Relaxed structures: Er2Zr2O7

In Er2Zr2O7, a fraction x of the Er atoms was replaced by Y. Every composition used one cell of 11 atoms with 2 of these sites, and the atoms and the lattice relaxed.

Er2Zr2O7 (C2/m), spin-polarized, relaxed in r2SCAN (VASP):
{"group": "C2/m", "cell": {"a": 6.906, "b": 9.452, "c": 5.546, "beta": 100.15}, "sites": [["Er", "4g", 0, 0.3102, 0], ["O", "2c", 0, 0, 0.5], ["O", "4i", 0.0573, 0.5, 0.2671], ["O", "8j", 0.2325, 0.1747, 0.1991], ["Zr", "4i", 0.2435, 0.5, 0.6013]]}

Y2Zr2O7 (C2/m), relaxed in PBEsol (VASP):
{"group": "C2/m", "cell": {"a": 6.909, "b": 9.382, "c": 5.541, "beta": 99.69}, "sites": [["O", "2c", 0, 0, 0.5], ["O", "4i", 0.0573, 0.5, 0.2674], ["O", "8j", 0.2331, 0.1751, 0.2007], ["Y", "4g", 0, 0.3087, 0], ["Zr", "4i", 0.2421, 0.5, 0.5991]]}
